Relaxed structures from a DFT study of Ta on Ge's site in Ge (Fd-3m)

They can include metastable forms and reference structures, such as a clean host or a free molecule. Learned potentials proposed many of the starting structures, and made any amorphous part.

A periodic cell (Ge127Ta, atomic moments summing to 0.6 μB), relaxed in r2SCAN:
128
Lattice="11.353 -11.353 0 11.353 0 11.353 0 -11.353 11.353" pbc="T T T"
Ta 10.796 -11.906 2.04
Ge 10.765 -9.311 2.025
Ge 2.045 -0.576 2.014
Ge 7.834 -6.375 2.134
Ge 4.976 -3.519 2.133
Ge 6.387 -7.78 3.538
Ge 3.57 -4.962 3.539
Ge 12.123 -13.567 3.608
Ge 9.133 -10.585 3.619
Ge 10.622 -12.081 5.016
Ge 13.485 -9.221 4.953
Ge 4.973 -6.377 4.985
Ge 10.655 -6.362 4.976
Ge 7.824 -3.529 4.991
Ge 4.991 -0.698 4.976
Ge 7.752 -9.14 5.061
Ge 2.208 -3.594 5.059
Ge 12.053 -16.339 6.413
Ge 9.196 -13.512 6.409
Ge 14.944 -13.453 6.428
Ge 6.366 -10.654 6.413
Ge 12.074 -10.632 6.389
Ge 3.551 -7.801 6.396
Ge 9.252 -7.762 6.428
Ge 6.399 -4.954 6.4
Ge 10.645 -14.908 7.823
Ge 7.8 -12.062 7.821
Ge 13.484 -12.056 7.82
Ge 4.951 -9.223 7.831
Ge 10.65 -9.222 7.819
Ge 16.33 -9.218 7.811
Ge 2.13 -6.403 7.833
Ge 7.803 -6.363 7.842
Ge 13.489 -6.378 7.811
Ge 4.989 -3.55 7.84
Ge 10.68 -3.475 7.863
Ge 7.878 -0.674 7.863
Ge 9.221 -16.335 9.238
Ge 14.905 -16.327 9.241
Ge 6.374 -13.486 9.237
Ge 12.066 -13.48 9.236
Ge 17.766 -13.455 9.236
Ge 3.504 -10.611 9.249
Ge 9.226 -10.64 9.236
Ge 14.909 -10.632 9.237
Ge 6.378 -7.801 9.242
Ge 12.074 -7.797 9.237
Ge 9.251 -4.938 9.238
Ge 12.097 -19.205 9.253
Ge 10.66 -17.757 10.631
Ge 7.807 -14.9 10.643
Ge 16.327 -12.058 10.65
Ge 4.95 -12.047 10.628
Ge 19.197 -9.215 10.639
Ge 10.648 -6.379 10.649
Ge 16.327 -6.379 10.644
Ge 13.492 -3.512 10.639
Ge 13.48 -14.906 10.65
Ge 10.644 -12.062 10.651
Ge 1.846 -9.513 10.735
Ge 7.8 -9.226 10.65
Ge 13.489 -9.218 10.653
Ge 4.904 -6.449 10.671
Ge 7.788 -3.563 10.655
Ge 20.659 -13.404 11.923
Ge 14.765 -19.294 11.992
Ge 9.261 -19.177 12.089
Ge 17.707 -16.351 12.067
Ge 6.389 -16.316 12.071
Ge 12.061 -16.335 12.069
Ge 9.223 -13.483 12.073
Ge 14.904 -13.481 12.066
Ge 3.527 -13.444 12.087
Ge 6.37 -10.645 12.068
Ge 12.067 -10.639 12.071
Ge 17.758 -10.625 12.053
Ge 9.225 -7.802 12.066
Ge 14.911 -7.796 12.072
Ge 12.083 -4.952 12.053
Ge 13.478 -17.783 13.458
Ge 10.654 -14.898 13.478
Ge 16.304 -14.92 13.48
Ge 7.805 -12.054 13.477
Ge 13.486 -12.062 13.482
Ge 19.124 -12.066 13.498
Ge 4.924 -9.227 13.458
Ge 10.643 -9.221 13.482
Ge 16.33 -9.223 13.482
Ge 7.786 -6.402 13.48
Ge 13.486 -6.377 13.483
Ge 10.639 -3.583 13.493
Ge 14.884 -22.021 14.896
Ge 12.037 -19.176 14.897
Ge 17.71 -19.177 14.893
Ge 14.883 -16.351 14.892
Ge 9.233 -16.3 14.919
Ge 20.552 -16.332 14.907
Ge 6.404 -13.474 14.919
Ge 12.064 -13.477 14.908
Ge 17.726 -13.508 14.908
Ge 9.227 -10.644 14.906
Ge 14.902 -10.634 14.901
Ge 12.071 -7.803 14.901
Ge 16.31 -17.75 16.316
Ge 13.485 -14.909 16.308
Ge 19.138 -14.921 16.327
Ge 10.653 -12.052 16.325
Ge 16.322 -12.058 16.308
Ge 7.799 -9.222 16.308
Ge 13.485 -9.22 16.326
Ge 10.648 -6.383 16.308
Ge 14.896 -19.164 17.749
Ge 20.571 -19.151 17.723
Ge 14.909 -13.489 17.722
Ge 17.772 -21.991 17.775
Ge 12.069 -16.288 17.775
Ge 17.723 -16.338 17.752
Ge 9.245 -13.462 17.769
Ge 12.069 -10.637 17.755
Ge 13.52 -12.063 19.139
Ge 10.644 -9.187 19.14
Ge 19.158 -17.745 19.155
Ge 16.316 -14.902 19.154
Ge 17.749 -19.159 20.594
Ge 14.901 -16.31 20.593
Ge 20.699 -21.975 20.654
Ge 12.086 -13.361 20.655
Ge 11.15 -11.558 22.133

A periodic cell (Ge127Ta, charge +1), relaxed in r2SCAN:
128
Lattice="11.353 -11.353 0 11.353 0 11.353 0 -11.353 11.353" pbc="T T T"
Ta 10.785 -11.916 1.954
Ge 10.75 -9.312 2.037
Ge 2.037 -0.603 2.033
Ge 7.836 -6.375 2.122
Ge 4.978 -3.517 2.122
Ge 6.384 -7.782 3.51
Ge 3.57 -4.969 3.511
Ge 12.053 -13.573 3.623
Ge 9.138 -10.647 3.626
Ge 10.614 -12.094 5.046
Ge 13.479 -9.226 4.963
Ge 7.759 -9.146 5.02
Ge 4.978 -6.376 4.964
Ge 10.644 -6.356 4.99
Ge 2.205 -3.592 5.018
Ge 7.822 -3.53 4.978
Ge 4.995 -0.706 4.988
Ge 12.048 -16.326 6.382
Ge 9.178 -13.528 6.425
Ge 14.929 -13.46 6.415
Ge 6.379 -10.659 6.383
Ge 12.071 -10.636 6.398
Ge 3.553 -7.8 6.364
Ge 9.245 -7.777 6.416
Ge 6.399 -4.954 6.381
Ge 10.647 -14.917 7.822
Ge 7.79 -12.061 7.823
Ge 13.48 -12.065 7.822
Ge 4.977 -9.207 7.789
Ge 10.64 -9.228 7.822
Ge 16.328 -9.222 7.811
Ge 2.147 -6.375 7.787
Ge 7.801 -6.362 7.826
Ge 13.484 -6.38 7.812
Ge 4.992 -3.55 7.825
Ge 10.68 -3.449 7.868
Ge 7.905 -0.673 7.866
Ge 12.068 -19.159 9.165
Ge 9.216 -16.341 9.226
Ge 14.906 -16.324 9.228
Ge 6.362 -13.489 9.226
Ge 12.061 -13.488 9.233
Ge 17.764 -13.44 9.218
Ge 3.542 -10.637 9.166
Ge 9.218 -10.646 9.234
Ge 14.907 -10.638 9.229
Ge 6.38 -7.801 9.228
Ge 12.067 -7.8 9.228
Ge 9.266 -4.943 9.219
Ge 1.857 -9.489 10.541
Ge 10.658 -17.762 10.622
Ge 7.804 -14.9 10.631
Ge 13.481 -14.912 10.646
Ge 10.64 -12.068 10.647
Ge 4.941 -12.048 10.623
Ge 7.792 -9.228 10.646
Ge 13.484 -9.224 10.645
Ge 19.203 -9.226 10.634
Ge 16.327 -6.379 10.64
Ge 7.77 -3.583 10.613
Ge 13.477 -3.505 10.634
Ge 16.324 -12.061 10.651
Ge 4.876 -6.478 10.651
Ge 10.645 -6.386 10.652
Ge 14.715 -19.342 11.995
Ge 20.584 -13.481 12.019
Ge 17.762 -10.636 12.049
Ge 12.069 -4.947 12.05
Ge 9.258 -19.182 12.077
Ge 17.69 -16.371 12.065
Ge 6.391 -16.313 12.057
Ge 12.052 -16.337 12.053
Ge 3.522 -13.45 12.075
Ge 9.218 -13.487 12.058
Ge 14.899 -13.486 12.057
Ge 6.366 -10.654 12.054
Ge 12.063 -10.644 12.057
Ge 9.219 -7.811 12.059
Ge 14.907 -7.8 12.052
Ge 13.442 -17.806 13.448
Ge 4.898 -9.264 13.449
Ge 10.646 -14.903 13.47
Ge 16.287 -14.936 13.474
Ge 7.802 -12.061 13.47
Ge 13.482 -12.066 13.474
Ge 19.088 -12.111 13.523
Ge 10.643 -9.227 13.474
Ge 16.324 -9.229 13.469
Ge 7.771 -6.422 13.475
Ge 13.479 -6.383 13.469
Ge 10.594 -3.624 13.523
Ge 14.872 -22.036 14.912
Ge 12.022 -19.182 14.914
Ge 17.68 -19.193 14.873
Ge 14.865 -16.378 14.871
Ge 20.517 -16.367 14.933
Ge 9.232 -16.305 14.908
Ge 6.398 -13.473 14.908
Ge 12.06 -13.483 14.889
Ge 17.695 -13.541 14.93
Ge 9.222 -10.646 14.889
Ge 14.903 -10.642 14.886
Ge 12.064 -7.804 14.885
Ge 16.298 -17.76 16.309
Ge 13.475 -14.925 16.288
Ge 19.124 -14.937 16.347
Ge 10.653 -12.054 16.309
Ge 16.313 -12.065 16.308
Ge 7.783 -9.231 16.288
Ge 13.486 -9.221 16.302
Ge 10.643 -6.396 16.308
Ge 14.892 -19.167 17.746
Ge 20.546 -19.152 17.693
Ge 9.245 -13.46 17.75
Ge 14.907 -13.514 17.691
Ge 12.071 -10.635 17.723
Ge 17.778 -21.991 17.777
Ge 17.705 -16.352 17.753
Ge 12.068 -16.28 17.779
Ge 13.527 -12.078 19.09
Ge 10.63 -9.18 19.091
Ge 19.153 -17.754 19.153
Ge 16.304 -14.908 19.154
Ge 20.74 -21.956 20.647
Ge 17.748 -19.166 20.589
Ge 14.89 -16.311 20.59
Ge 12.103 -13.317 20.646
Ge 11.268 -11.437 22.123

A periodic cell (Ge127Ta, charge -1, atomic moments summing to 1.2 μB), relaxed in r2SCAN:
128
Lattice="11.353 -11.353 0 11.353 0 11.353 0 -11.353 11.353" pbc="T T T"
Ta 10.762 -11.964 1.983
Ge 10.803 -9.343 1.984
Ge 2.026 -0.536 1.952
Ge 7.836 -6.399 2.117
Ge 4.966 -3.526 2.118
Ge 6.389 -7.795 3.533
Ge 3.567 -4.973 3.531
Ge 12.145 -13.527 3.587
Ge 9.184 -10.565 3.593
Ge 13.496 -9.22 4.949
Ge 10.641 -12.071 5.004
Ge 7.757 -9.191 5.027
Ge 4.973 -6.39 4.972
Ge 10.661 -6.395 4.963
Ge 2.171 -3.598 5.019
Ge 7.818 -3.549 4.974
Ge 4.968 -0.7 4.956
Ge 12.06 -16.35 6.406
Ge 9.212 -13.504 6.394
Ge 14.922 -13.47 6.395
Ge 6.363 -10.659 6.409
Ge 12.083 -10.632 6.375
Ge 3.554 -7.811 6.39
Ge 9.241 -7.794 6.398
Ge 6.397 -4.967 6.389
Ge 10.643 -14.917 7.814
Ge 7.801 -12.075 7.815
Ge 13.484 -12.064 7.81
Ge 4.952 -9.237 7.83
Ge 10.652 -9.233 7.809
Ge 16.334 -9.226 7.808
Ge 2.126 -6.415 7.828
Ge 7.811 -6.386 7.821
Ge 13.493 -6.384 7.808
Ge 4.977 -3.553 7.815
Ge 10.676 -3.507 7.835
Ge 7.857 -0.69 7.833
Ge 9.231 -16.344 9.236
Ge 14.908 -16.336 9.225
Ge 6.375 -13.489 9.234
Ge 12.068 -13.491 9.224
Ge 17.75 -13.462 9.213
Ge 9.225 -10.648 9.224
Ge 14.911 -10.645 9.224
Ge 6.378 -7.806 9.228
Ge 12.072 -7.806 9.223
Ge 9.253 -4.96 9.216
Ge 12.125 -19.229 9.266
Ge 3.493 -10.597 9.261
Ge 10.666 -17.779 10.629
Ge 7.809 -14.911 10.641
Ge 13.484 -14.919 10.644
Ge 4.944 -12.056 10.628
Ge 10.644 -12.073 10.644
Ge 7.801 -9.231 10.645
Ge 13.489 -9.23 10.646
Ge 19.204 -9.223 10.632
Ge 10.653 -6.388 10.648
Ge 16.331 -6.387 10.643
Ge 7.773 -3.587 10.615
Ge 13.495 -3.515 10.633
Ge 16.33 -12.062 10.651
Ge 4.915 -6.445 10.665
Ge 1.854 -9.524 10.785
Ge 11.027 -0.343 10.766
Ge 14.781 -19.29 11.991
Ge 20.577 -13.493 11.982
Ge 17.764 -10.627 12.043
Ge 12.085 -4.952 12.041
Ge 9.274 -19.2 12.088
Ge 17.713 -16.355 12.071
Ge 6.392 -16.323 12.07
Ge 12.064 -16.347 12.059
Ge 9.224 -13.492 12.064
Ge 14.906 -13.493 12.055
Ge 3.518 -13.442 12.085
Ge 12.067 -10.652 12.06
Ge 6.368 -10.648 12.056
Ge 9.228 -7.811 12.058
Ge 14.911 -7.808 12.059
Ge 13.482 -17.794 13.462
Ge 10.652 -14.915 13.477
Ge 16.313 -14.918 13.487
Ge 7.8 -12.065 13.473
Ge 13.488 -12.075 13.481
Ge 19.128 -12.069 13.495
Ge 4.928 -9.233 13.465
Ge 10.646 -9.233 13.482
Ge 16.33 -9.234 13.479
Ge 7.8 -6.405 13.486
Ge 13.486 -6.386 13.472
Ge 10.645 -3.592 13.493
Ge 14.865 -22.03 14.867
Ge 12.035 -19.2 14.871
Ge 17.717 -19.182 14.883
Ge 14.884 -16.356 14.881
Ge 9.232 -16.326 14.905
Ge 20.568 -16.338 14.91
Ge 6.393 -13.484 14.906
Ge 12.062 -13.49 14.898
Ge 17.732 -13.501 14.91
Ge 9.224 -10.656 14.897
Ge 14.904 -10.648 14.897
Ge 12.07 -7.808 14.892
Ge 16.322 -17.749 16.313
Ge 13.488 -14.919 16.308
Ge 19.153 -14.919 16.324
Ge 10.654 -12.064 16.324
Ge 16.318 -12.074 16.32
Ge 7.8 -9.231 16.31
Ge 13.485 -9.229 16.322
Ge 10.646 -6.399 16.321
Ge 17.755 -22.005 17.748
Ge 14.905 -19.164 17.738
Ge 20.579 -19.173 17.729
Ge 12.065 -16.313 17.748
Ge 17.736 -16.335 17.741
Ge 9.236 -13.481 17.748
Ge 14.896 -13.493 17.727
Ge 12.069 -10.646 17.747
Ge 19.167 -17.75 19.154
Ge 16.322 -14.906 19.152
Ge 13.514 -12.063 19.156
Ge 10.657 -9.205 19.16
Ge 20.671 -22.009 20.624
Ge 17.754 -19.165 20.584
Ge 14.905 -16.313 20.583
Ge 12.066 -13.398 20.622

A periodic cell (Ge127Ta, charge -2, atomic moments summing to 0.6 μB), relaxed in r2SCAN:
128
Lattice="11.353 -11.353 0 11.353 0 11.353 0 -11.353 11.353" pbc="T T T"
Ge 11 -9.362 1.82
Ta 10.725 -11.977 2.02
Ge 2.004 -0.561 1.987
Ge 7.857 -6.409 2.106
Ge 4.974 -3.534 2.114
Ge 9.204 -10.576 3.528
Ge 6.405 -7.797 3.524
Ge 3.577 -4.977 3.532
Ge 12.142 -13.552 3.59
Ge 13.501 -9.218 4.941
Ge 10.679 -6.406 4.944
Ge 10.655 -12.084 4.992
Ge 7.797 -9.197 4.997
Ge 4.986 -6.398 4.971
Ge 2.189 -3.603 5.025
Ge 7.824 -3.549 4.973
Ge 4.977 -0.696 4.955
Ge 12.066 -16.351 6.408
Ge 9.22 -13.499 6.385
Ge 14.933 -13.466 6.397
Ge 6.377 -10.651 6.401
Ge 12.084 -10.635 6.362
Ge 3.561 -7.81 6.394
Ge 9.257 -7.793 6.387
Ge 6.401 -4.968 6.388
Ge 10.649 -14.912 7.808
Ge 7.806 -12.075 7.812
Ge 13.491 -12.059 7.804
Ge 4.942 -9.244 7.848
Ge 10.662 -9.236 7.805
Ge 16.341 -9.224 7.807
Ge 2.132 -6.42 7.837
Ge 7.819 -6.391 7.814
Ge 13.497 -6.384 7.805
Ge 4.988 -3.549 7.82
Ge 10.686 -3.515 7.835
Ge 7.866 -0.683 7.84
Ge 9.229 -16.326 9.23
Ge 14.918 -16.335 9.226
Ge 6.366 -13.475 9.235
Ge 12.074 -13.486 9.219
Ge 17.764 -13.46 9.217
Ge 9.229 -10.646 9.22
Ge 14.913 -10.641 9.222
Ge 6.383 -7.805 9.226
Ge 12.074 -7.805 9.221
Ge 9.256 -4.962 9.213
Ge 12.099 -19.216 9.262
Ge 3.453 -10.591 9.3
Ge 10.652 -17.76 10.627
Ge 7.805 -14.901 10.637
Ge 13.489 -14.916 10.643
Ge 4.93 -12.053 10.643
Ge 10.651 -12.069 10.643
Ge 16.337 -12.058 10.647
Ge 7.804 -9.233 10.647
Ge 13.495 -9.226 10.645
Ge 19.218 -9.222 10.632
Ge 10.66 -6.387 10.649
Ge 16.338 -6.387 10.64
Ge 7.809 -3.564 10.626
Ge 13.494 -3.517 10.629
Ge 4.938 -6.433 10.671
Ge 1.776 -9.488 10.836
Ge 14.79 -19.265 11.989
Ge 20.603 -13.45 11.973
Ge 17.77 -10.626 12.04
Ge 12.089 -4.951 12.046
Ge 9.312 -19.221 12.09
Ge 6.404 -16.328 12.066
Ge 12.07 -16.345 12.059
Ge 17.735 -16.335 12.065
Ge 9.228 -13.488 12.062
Ge 14.912 -13.487 12.054
Ge 3.507 -13.447 12.098
Ge 6.367 -10.647 12.06
Ge 12.072 -10.647 12.062
Ge 9.23 -7.807 12.057
Ge 14.916 -7.804 12.059
Ge 13.499 -17.776 13.472
Ge 10.657 -14.913 13.477
Ge 16.318 -14.917 13.486
Ge 7.806 -12.062 13.475
Ge 13.496 -12.07 13.484
Ge 19.099 -12.083 13.499
Ge 4.925 -9.23 13.463
Ge 10.65 -9.228 13.484
Ge 16.338 -9.231 13.472
Ge 7.803 -6.401 13.487
Ge 13.492 -6.385 13.475
Ge 10.658 -3.6 13.505
Ge 12.049 -19.212 14.841
Ge 14.865 -22.034 14.864
Ge 17.715 -19.182 14.878
Ge 9.237 -16.329 14.903
Ge 14.891 -16.34 14.886
Ge 20.572 -16.335 14.908
Ge 6.395 -13.485 14.903
Ge 12.065 -13.485 14.899
Ge 17.724 -13.503 14.915
Ge 9.23 -10.651 14.9
Ge 14.913 -10.64 14.898
Ge 12.076 -7.805 14.897
Ge 16.324 -17.748 16.311
Ge 13.496 -14.907 16.316
Ge 19.154 -14.918 16.325
Ge 10.658 -12.062 16.33
Ge 16.322 -12.07 16.326
Ge 7.803 -9.224 16.31
Ge 13.491 -9.229 16.328
Ge 10.649 -6.396 16.321
Ge 17.764 -22.004 17.747
Ge 14.909 -19.164 17.736
Ge 20.579 -19.166 17.728
Ge 12.07 -16.314 17.739
Ge 17.736 -16.332 17.742
Ge 14.896 -13.476 17.739
Ge 9.239 -13.483 17.753
Ge 12.07 -10.641 17.757
Ge 19.169 -17.745 19.156
Ge 16.323 -14.901 19.154
Ge 13.501 -12.068 19.176
Ge 10.639 -9.208 19.163
Ge 20.69 -22.026 20.648
Ge 17.763 -19.167 20.587
Ge 14.907 -16.313 20.584
Ge 12.044 -13.395 20.643
Ge 11.146 -11.594 22.128

A periodic cell (Ge127Ta, atomic moments summing to 0.6 μB), relaxed in r2SCAN:
128
Lattice="11.353 -11.353 0 11.353 0 11.353 0 -11.353 11.353" pbc="T T T"
Ta 10.744 -11.931 2.011
Ge 10.783 -9.332 2.022
Ge 2.031 -0.543 1.995
Ge 7.839 -6.377 2.129
Ge 4.972 -3.514 2.128
Ge 6.384 -7.773 3.53
Ge 3.568 -4.958 3.534
Ge 12.126 -13.541 3.589
Ge 9.141 -10.594 3.634
Ge 10.623 -12.081 5.019
Ge 13.492 -9.217 4.963
Ge 7.752 -9.14 5.046
Ge 4.974 -6.371 4.982
Ge 10.66 -6.369 4.978
Ge 2.186 -3.585 5.037
Ge 7.82 -3.532 4.986
Ge 4.981 -0.693 4.976
Ge 12.054 -16.335 6.407
Ge 9.199 -13.514 6.412
Ge 14.929 -13.455 6.412
Ge 6.373 -10.654 6.404
Ge 12.075 -10.633 6.383
Ge 3.556 -7.797 6.392
Ge 9.255 -7.769 6.421
Ge 6.4 -4.951 6.399
Ge 10.645 -14.912 7.829
Ge 7.801 -12.063 7.825
Ge 13.482 -12.058 7.821
Ge 4.966 -9.217 7.822
Ge 10.651 -9.228 7.821
Ge 16.333 -9.218 7.818
Ge 2.137 -6.39 7.824
Ge 7.81 -6.364 7.838
Ge 13.491 -6.376 7.817
Ge 4.983 -3.542 7.831
Ge 10.682 -3.473 7.86
Ge 7.882 -0.672 7.859
Ge 12.104 -19.192 9.237
Ge 9.224 -16.337 9.241
Ge 14.907 -16.321 9.237
Ge 6.375 -13.484 9.238
Ge 12.063 -13.479 9.236
Ge 17.758 -13.442 9.223
Ge 3.52 -10.608 9.232
Ge 9.226 -10.642 9.235
Ge 14.907 -10.633 9.233
Ge 6.384 -7.798 9.237
Ge 12.071 -7.797 9.231
Ge 9.262 -4.94 9.23
Ge 10.664 -17.763 10.638
Ge 7.812 -14.899 10.649
Ge 4.947 -12.048 10.637
Ge 19.204 -9.217 10.645
Ge 7.776 -3.566 10.625
Ge 13.492 -3.506 10.641
Ge 13.482 -14.905 10.654
Ge 10.644 -12.063 10.659
Ge 16.327 -12.055 10.659
Ge 1.865 -9.499 10.694
Ge 7.802 -9.225 10.653
Ge 13.487 -9.218 10.655
Ge 4.904 -6.449 10.666
Ge 10.651 -6.382 10.658
Ge 16.331 -6.378 10.65
Ge 14.763 -19.297 12.008
Ge 20.614 -13.457 11.983
Ge 9.27 -19.187 12.095
Ge 6.393 -16.311 12.071
Ge 12.063 -16.334 12.065
Ge 17.709 -16.349 12.075
Ge 9.223 -13.481 12.076
Ge 14.901 -13.479 12.066
Ge 3.517 -13.436 12.092
Ge 6.371 -10.642 12.064
Ge 12.067 -10.638 12.07
Ge 17.765 -10.627 12.057
Ge 9.227 -7.805 12.066
Ge 14.91 -7.796 12.066
Ge 12.085 -4.948 12.052
Ge 13.472 -17.784 13.467
Ge 10.657 -14.9 13.485
Ge 16.3 -14.92 13.487
Ge 7.804 -12.05 13.485
Ge 13.484 -12.062 13.49
Ge 19.114 -12.078 13.525
Ge 4.927 -9.232 13.468
Ge 10.645 -9.222 13.49
Ge 16.33 -9.224 13.483
Ge 7.793 -6.402 13.486
Ge 13.487 -6.378 13.485
Ge 10.636 -3.601 13.511
Ge 14.875 -22.017 14.889
Ge 12.038 -19.184 14.892
Ge 17.71 -19.173 14.889
Ge 14.881 -16.354 14.889
Ge 9.235 -16.305 14.915
Ge 20.553 -16.341 14.921
Ge 6.397 -13.471 14.914
Ge 12.065 -13.479 14.909
Ge 17.716 -13.515 14.921
Ge 9.226 -10.641 14.908
Ge 14.903 -10.633 14.899
Ge 12.072 -7.802 14.899
Ge 16.314 -17.748 16.321
Ge 13.487 -14.912 16.315
Ge 19.142 -14.922 16.336
Ge 10.654 -12.052 16.33
Ge 16.317 -12.06 16.317
Ge 7.796 -9.22 16.314
Ge 13.488 -9.218 16.328
Ge 10.649 -6.389 16.32
Ge 14.901 -19.159 17.75
Ge 20.572 -19.154 17.724
Ge 14.907 -13.49 17.723
Ge 12.072 -10.635 17.748
Ge 17.768 -21.991 17.769
Ge 12.068 -16.29 17.77
Ge 17.727 -16.337 17.753
Ge 9.241 -13.466 17.76
Ge 13.521 -12.061 19.142
Ge 10.649 -9.187 19.143
Ge 19.163 -17.747 19.162
Ge 16.32 -14.901 19.161
Ge 20.705 -21.978 20.649
Ge 17.753 -19.159 20.594
Ge 14.903 -16.307 20.593
Ge 12.08 -13.355 20.65
Ge 11.149 -11.556 22.143

A periodic cell (Ge53Ta, charge +1), relaxed in r2SCAN:
54
Lattice="8.5147 -8.5147 0 8.5147 0 8.5147 0 -8.5147 8.5147" pbc="T T T"
Ta 8.807 -8.273 1.211
Ge 7.839 -6.149 2.101
Ge 4.991 -3.574 2.127
Ge 2.415 -0.73 2.103
Ge 9.282 -10.638 3.464
Ge 6.438 -7.783 3.471
Ge 3.558 -5.001 3.522
Ge 7.865 -9.209 4.885
Ge 10.694 -6.39 4.92
Ge 7.819 -3.554 4.946
Ge 5.008 -0.75 4.944
Ge 4.945 -6.41 4.968
Ge 2.146 -3.617 4.966
Ge 12.073 -10.666 6.345
Ge 6.439 -10.633 6.3
Ge 9.273 -7.805 6.334
Ge 6.413 -4.999 6.345
Ge 9.232 -13.592 6.435
Ge 3.485 -7.838 6.432
Ge 7.876 -0.686 7.602
Ge 7.847 -12.049 7.729
Ge 5.021 -9.23 7.73
Ge 10.675 -9.232 7.75
Ge 7.845 -6.405 7.748
Ge 13.512 -6.395 7.742
Ge 4.943 -3.619 7.736
Ge 10.686 -3.57 7.744
Ge 1.84 -6.717 8.025
Ge 11.997 -13.59 9.149
Ge 6.369 -13.42 9.13
Ge 3.659 -10.712 9.133
Ge 14.932 -10.66 9.117
Ge 9.26 -10.65 9.179
Ge 6.424 -7.817 9.178
Ge 12.099 -7.808 9.165
Ge 9.27 -4.983 9.165
Ge 7.85 -3.544 10.549
Ge 10.708 -12.059 10.566
Ge 7.842 -9.234 10.588
Ge 13.539 -9.224 10.554
Ge 5.015 -6.369 10.565
Ge 10.675 -6.405 10.584
Ge 14.952 -13.471 11.989
Ge 6.43 -10.65 12.023
Ge 12.121 -10.637 11.989
Ge 9.258 -7.817 12.017
Ge 12.193 -16.287 12.071
Ge 9.315 -13.406 12.074
Ge 13.535 -12.056 13.399
Ge 10.697 -9.233 13.409
Ge 7.842 -6.38 13.408
Ge 14.909 -16.301 14.803
Ge 12.122 -13.473 14.834
Ge 9.298 -10.682 14.807

A periodic cell (Ge127Ta, charge +1), relaxed in r2SCAN:
128
Lattice="11.353 -11.353 0 11.353 0 11.353 0 -11.353 11.353" pbc="T T T"
Ta 11.607 -11.099 1.187
Ge 10.657 -8.993 2.12
Ge 2.363 -0.688 2.11
Ge 7.768 -6.362 2.153
Ge 4.992 -3.586 2.154
Ge 12.075 -13.439 3.504
Ge 9.264 -10.632 3.506
Ge 6.365 -7.807 3.554
Ge 3.547 -4.989 3.554
Ge 10.658 -12.05 4.962
Ge 7.805 -9.212 4.966
Ge 13.485 -9.223 4.984
Ge 4.948 -6.407 5.001
Ge 10.621 -6.362 5.008
Ge 7.794 -3.561 4.981
Ge 2.141 -3.547 4.963
Ge 4.993 -0.734 5.007
Ge 12.057 -16.337 6.401
Ge 9.229 -13.477 6.373
Ge 14.899 -13.491 6.405
Ge 6.367 -10.648 6.401
Ge 12.066 -10.639 6.396
Ge 3.524 -7.828 6.418
Ge 9.215 -7.807 6.405
Ge 6.373 -4.98 6.398
Ge 10.646 -14.894 7.799
Ge 7.812 -12.06 7.798
Ge 13.478 -12.068 7.815
Ge 10.639 -9.229 7.816
Ge 16.317 -9.225 7.811
Ge 7.771 -6.409 7.825
Ge 13.481 -6.39 7.811
Ge 4.946 -3.583 7.825
Ge 10.62 -3.586 7.784
Ge 7.768 -0.733 7.784
Ge 4.907 -9.256 7.864
Ge 2.098 -6.445 7.863
Ge 14.877 -16.355 9.245
Ge 9.221 -16.311 9.211
Ge 6.395 -13.484 9.211
Ge 12.058 -13.485 9.23
Ge 17.718 -13.492 9.225
Ge 9.22 -10.648 9.23
Ge 14.895 -10.643 9.226
Ge 6.349 -7.829 9.245
Ge 12.062 -7.81 9.227
Ge 9.213 -4.989 9.224
Ge 12.05 -19.263 9.33
Ge 3.441 -10.657 9.33
Ge 10.657 -0.698 10.431
Ge 10.639 -17.73 10.633
Ge 7.807 -14.9 10.643
Ge 4.978 -12.067 10.632
Ge 10.638 -12.069 10.649
Ge 16.309 -12.067 10.645
Ge 7.798 -9.232 10.65
Ge 13.477 -9.23 10.649
Ge 19.144 -9.224 10.643
Ge 10.639 -6.398 10.646
Ge 16.317 -6.389 10.648
Ge 7.801 -3.553 10.632
Ge 13.483 -3.563 10.643
Ge 13.476 -14.909 10.65
Ge 4.905 -6.448 10.674
Ge 1.845 -9.509 10.934
Ge 9.153 -19.081 12.034
Ge 3.628 -13.554 12.033
Ge 20.61 -13.447 12.048
Ge 14.794 -19.263 12.079
Ge 6.386 -16.32 12.054
Ge 12.054 -16.323 12.068
Ge 17.717 -16.34 12.066
Ge 9.22 -13.486 12.067
Ge 14.892 -13.484 12.064
Ge 6.382 -10.651 12.068
Ge 12.056 -10.649 12.064
Ge 17.726 -10.64 12.056
Ge 9.221 -7.813 12.064
Ge 14.896 -7.808 12.061
Ge 12.065 -4.978 12.056
Ge 13.493 -17.727 13.486
Ge 10.639 -14.904 13.486
Ge 16.325 -14.894 13.479
Ge 7.803 -12.068 13.485
Ge 13.475 -12.067 13.484
Ge 19.162 -12.05 13.467
Ge 4.98 -9.211 13.486
Ge 10.64 -9.232 13.485
Ge 16.31 -9.229 13.484
Ge 7.812 -6.381 13.479
Ge 13.477 -6.396 13.485
Ge 10.657 -3.543 13.467
Ge 17.75 -19.145 14.904
Ge 9.219 -16.315 14.908
Ge 14.912 -16.308 14.904
Ge 20.584 -16.309 14.894
Ge 6.392 -13.488 14.907
Ge 12.055 -13.484 14.902
Ge 17.749 -13.475 14.893
Ge 9.22 -10.649 14.901
Ge 14.892 -10.647 14.901
Ge 12.058 -7.814 14.902
Ge 14.984 -21.964 14.974
Ge 12.094 -19.077 14.974
Ge 16.325 -17.734 16.32
Ge 13.481 -14.897 16.319
Ge 19.165 -14.895 16.312
Ge 10.638 -12.068 16.322
Ge 16.324 -12.061 16.312
Ge 7.808 -9.225 16.318
Ge 13.474 -9.234 16.327
Ge 10.646 -6.383 16.312
Ge 17.739 -21.986 17.74
Ge 14.909 -19.15 17.744
Ge 20.576 -19.148 17.73
Ge 12.073 -16.319 17.741
Ge 17.746 -16.313 17.732
Ge 9.218 -13.488 17.735
Ge 14.911 -13.482 17.73
Ge 12.053 -10.652 17.742
Ge 19.159 -17.735 19.154
Ge 16.324 -14.901 19.154
Ge 13.491 -12.066 19.151
Ge 10.64 -9.215 19.151
Ge 20.51 -21.971 20.506
Ge 12.089 -13.55 20.504
Ge 17.735 -19.15 20.572
Ge 14.908 -16.324 20.571
